Relaxed structures: CrFeAs2

In CrFeAs2, every Fe atom was replaced by Mn, Co or Ru. Each began in the structure of CrFeAs2, and the atoms and the lattice relaxed within its symmetry.

CrRuAs2 (Pmc21), held on the lattice of CrFeAs2, spin-polarized, relaxed in PBEsol (VASP):
{"group": "Pmc2_1", "cell": {"a": 3.227, "b": 6.045, "c": 5.51}, "sites": [["As", "2a", 0, 0.3121, 0.1895], ["As", "2b", 0.5, 0.1718, 0.8097], ["Cr", "2a", 0, 0.0511, 0.5099], ["Ru", "2b", 0.5, 0.4404, 0.4909]]}
